Relaxed structures: HfZr2

The amount of Ta in HfZr2 was varied, by putting it in place of one Zr atom (next to 6 Hf and 6 Zr) in cells of 48, 24 and 6 atoms. In each cell the atoms and the lattice relaxed.

HfZr2 (P-62m), relaxed in AM05 (VASP):
{"group": "P-62m", "cell": {"a": 5.505, "c": 5.075}, "sites": [["Hf", "2c", "1/3", "2/3", 0], ["Zr", "1a", 0, 0, 0], ["Zr", "3g", 0, 0.6636, 0.5]]}

HfZr2 (P-62m), relaxed in MS0 (VASP):
{"group": "P-62m", "cell": {"a": 5.565, "c": 5.096}, "sites": [["Hf", "2c", "1/3", "2/3", 0], ["Zr", "1a", 0, 0, 0], ["Zr", "3g", 0, 0.6629, 0.5]]}

HfZr2 (P-62m), relaxed in LAK (VASP):
{"group": "P-62m", "cell": {"a": 5.698, "c": 5.197}, "sites": [["Hf", "2c", "1/3", "2/3", 0], ["Zr", "1a", 0, 0, 0], ["Zr", "3g", 0, 0.663, 0.5]]}

HfZr2 (P-62m), relaxed in HISS (our DFT code):
{"group": "P-62m", "cell": {"a": 5.632, "c": 5.113}, "sites": [["Hf", "2c", "1/3", "2/3", 0], ["Zr", "1a", 0, 0, 0], ["Zr", "3g", 0, 0.6645, 0.5]]}

Ta substituting for Zr (next to 6 Hf and 6 Zr) in HfZr2 (P-62m), 3.12% Ta, relaxed in r2SCAN (our DFT code):
{"group": "P-62m", "cell": {"a": 11.162, "c": 10.226}, "sites": [["Hf", "2c", "1/3", "2/3", 0], ["Hf", "2d", "1/3", "2/3", 0.5], ["Hf", "6j", 0.1635, 0.8349, 0], ["Hf", "6k", 0.1661, 0.3328, 0.5], ["Ta", "1a", 0, 0, 0], ["Zr", "1b", 0, 0, 0.5], ["Zr", "3f", 0, 0.4998, 0], ["Zr", "3g", 0, 0.4999, 0.5], ["Zr", "6i", 0, 0.1644, 0.2474], ["Zr", "6i", 0, 0.6671, 0.2504], ["Zr", "12l", 0.1681, 0.4987, 0.2494]]}

Ta substituting for Zr (next to 6 Hf and 6 Zr) in HfZr2 (P-62m), 3.12% Ta, relaxed in PBEsol (our DFT code):
{"group": "P-62m", "cell": {"a": 10.988, "c": 10.129}, "sites": [["Hf", "2c", "1/3", "2/3", 0], ["Hf", "2d", "1/3", "2/3", 0.5], ["Hf", "6j", 0.1635, 0.3285, 0], ["Hf", "6k", 0.1662, 0.8333, 0.5], ["Ta", "1a", 0, 0, 0], ["Zr", "1b", 0, 0, 0.5], ["Zr", "3f", 0, 0.5002, 0], ["Zr", "3g", 0, 0.5003, 0.5], ["Zr", "6i", 0, 0.3332, 0.2504], ["Zr", "6i", 0, 0.8356, 0.2477], ["Zr", "12l", 0.1679, 0.6691, 0.2494]]}

Ta substituting for Zr (next to 6 Hf and 6 Zr) in HfZr2 (P-62m), 3.12% Ta, relaxed in HSE06 (our DFT code):
{"group": "P-62m", "cell": {"a": 11.197, "c": 10.215}, "sites": [["Hf", "2c", "1/3", "2/3", 0], ["Hf", "2d", "1/3", "2/3", 0.5], ["Hf", "6j", 0.164, 0.3295, 0], ["Hf", "6k", 0.166, 0.8333, 0.5], ["Ta", "1a", 0, 0, 0], ["Zr", "1b", 0, 0, 0.5], ["Zr", "3f", 0, 0.5002, 0], ["Zr", "3g", 0, 0.5, 0.5], ["Zr", "6i", 0, 0.3333, 0.2503], ["Zr", "6i", 0, 0.8359, 0.2474], ["Zr", "12l", 0.1676, 0.6688, 0.2495]]}

Ta substituting for Zr (next to 6 Hf and 6 Zr) in HfZr2 (P-62m), 6.25% Ta, relaxed in r2SCAN (our DFT code):
{"group": "Fmm2", "cell": {"a": 10.236, "b": 19.304, "c": 11.112}, "sites": [["Hf", "8c", 0, 0.0814, 0.2473], ["Hf", "8c", 0, 0.0826, 0.7539], ["Hf", "8c", 0, 0.1643, 0.9998], ["Hf", "8c", 0, 0.1664, 0.5008], ["Ta", "4a", 0, 0, 0.001], ["Zr", "4a", 0, 0, 0.5005], ["Zr", "8b", 0.25, 0.25, 0.0804], ["Zr", "8c", 0, 0.2499, 0.7504], ["Zr", "8d", 0.247, 0, 0.8367], ["Zr", "16e", 0.2482, 0.082, 0.0829], ["Zr", "16e", 0.2489, 0.1659, 0.3321]]}

Ta substituting for Zr (next to 6 Hf and 6 Zr) in HfZr2 (P-62m), 6.25% Ta, relaxed in PBEsol (our DFT code):
{"group": "Fmm2", "cell": {"a": 10.144, "b": 18.985, "c": 10.944}, "sites": [["Hf", "8c", 0, 0.0813, 0.2467], ["Hf", "8c", 0, 0.0824, 0.7539], ["Hf", "8c", 0, 0.1641, 0.9996], ["Hf", "8c", 0, 0.1664, 0.5006], ["Ta", "4a", 0, 0, 0.0005], ["Zr", "4a", 0, 0, 0.5003], ["Zr", "8b", 0.25, 0.25, 0.0808], ["Zr", "8c", 0, 0.2499, 0.7501], ["Zr", "8d", 0.247, 0, 0.8372], ["Zr", "16e", 0.2482, 0.0819, 0.0832], ["Zr", "16e", 0.2488, 0.166, 0.3322]]}

Ta substituting for Zr (next to 6 Hf and 6 Zr) in HfZr2 (P-62m), 6.25% Ta, relaxed in HSE06 (our DFT code):
{"group": "Fmm2", "cell": {"a": 10.213, "b": 19.376, "c": 11.161}, "sites": [["Hf", "8c", 0, 0.0818, 0.2477], ["Hf", "8c", 0, 0.0828, 0.753], ["Hf", "8c", 0, 0.1648, 0.9996], ["Hf", "8c", 0, 0.1665, 0.5005], ["Ta", "4a", 0, 0, 0.0008], ["Zr", "4a", 0, 0, 0.5003], ["Zr", "8b", 0.25, 0.25, 0.0812], ["Zr", "8c", 0, 0.25, 0.7502], ["Zr", "8d", 0.2472, 0, 0.8369], ["Zr", "16e", 0.2483, 0.082, 0.0829], ["Zr", "16e", 0.2491, 0.1662, 0.3323]]}

Ta substituting for Zr (next to 6 Hf and 6 Zr) in HfZr2 (P-62m), 25% Ta, relaxed in r2SCAN (our DFT code):
{"group": "P-62m", "cell": {"a": 5.488, "c": 5.082}, "sites": [["Hf", "2c", "1/3", "2/3", 0], ["Ta", "1a", 0, 0, 0], ["Zr", "3g", 0, 0.6811, 0.5]]}

Ta substituting for Zr (next to 6 Hf and 6 Zr) in HfZr2 (P-62m), 25% Ta, relaxed in PBEsol (our DFT code):
{"group": "P-62m", "cell": {"a": 5.403, "c": 5.051}, "sites": [["Hf", "2c", "1/3", "2/3", 0], ["Ta", "1a", 0, 0, 0], ["Zr", "3g", 0, 0.6798, 0.5]]}

Ta substituting for Zr (next to 6 Hf and 6 Zr) in HfZr2 (P-62m), 25% Ta, relaxed in AM05 (VASP):
{"group": "P-62m", "cell": {"a": 5.403, "c": 5.046}, "sites": [["Hf", "2c", "1/3", "2/3", 0], ["Ta", "1a", 0, 0, 0], ["Zr", "3g", 0, 0.6801, 0.5]]}

Ta substituting for Zr (next to 6 Hf and 6 Zr) in HfZr2 (P-62m), 25% Ta, relaxed in MS0 (VASP):
{"group": "P-62m", "cell": {"a": 5.445, "c": 5.059}, "sites": [["Hf", "2c", "1/3", "2/3", 0], ["Ta", "1a", 0, 0, 0], ["Zr", "3g", 0, 0.6802, 0.5]]}

Ta substituting for Zr (next to 6 Hf and 6 Zr) in HfZr2 (P-62m), 25% Ta, relaxed in LAK (VASP):
{"group": "P-62m", "cell": {"a": 5.592, "c": 5.151}, "sites": [["Hf", "2c", "1/3", "2/3", 0], ["Ta", "1a", 0, 0, 0], ["Zr", "3g", 0, 0.6811, 0.5]]}

Ta substituting for Zr (next to 6 Hf and 6 Zr) in HfZr2 (P-62m), 25% Ta, relaxed in HISS (our DFT code):
{"group": "P-62m", "cell": {"a": 5.529, "c": 5.068}, "sites": [["Hf", "2c", "1/3", "2/3", 0], ["Ta", "1a", 0, 0, 0], ["Zr", "3g", 0, 0.6825, 0.5]]}

Ta substituting for Zr (next to 6 Hf and 6 Zr) in HfZr2 (P-62m), 25% Ta, relaxed in HSE06 (our DFT code):
{"group": "P-62m", "cell": {"a": 5.513, "c": 5.073}, "sites": [["Hf", "2c", "1/3", "2/3", 0], ["Ta", "1a", 0, 0, 0], ["Zr", "3g", 0, 0.6822, 0.5]]}
